Relaxed structures: WMoSe4

In a sheet of WMoSe4, every W atom was replaced by Ti, Hf or Re. Each began in the structure of WMoSe4, and the atoms and the in-plane lattice relaxed within its symmetry.

A sheet of TiMoSe4, relaxed in PBEsol (VASP):
6
Lattice="3.3178 0 0 0 5.8254 0 0 0 16.3015" pbc="T T F"
Se 0 0.485 6.496
Se 1.659 3.382 6.514
Mo 0 2.423 8.151
Ti 1.659 5.378 8.151
Se 0 0.485 9.805
Se 1.659 3.382 9.788

A sheet of HfMoSe4, relaxed in PBEsol (VASP):
6
Lattice="3.4101 0 0 0 5.9981 0 0 0 16.3711" pbc="T T F"
Se 0 0.562 6.482
Se 1.705 3.415 6.544
Mo 0 2.507 8.186
Hf 1.705 5.533 8.186
Se 1.705 3.415 9.827
Se 0 0.562 9.889

A sheet of TiMoSe4, held on the lattice of WMoSe4, relaxed in PBEsol (VASP):
6
Lattice="3.2713 0 0 0 5.6667 0 0 0 16.3621" pbc="T T F"
Se 0 0.462 6.497
Se 1.636 3.293 6.523
Mo 0 2.355 8.181
Ti 1.636 5.246 8.181
Se 1.636 3.293 9.839
Se 0 0.462 9.865
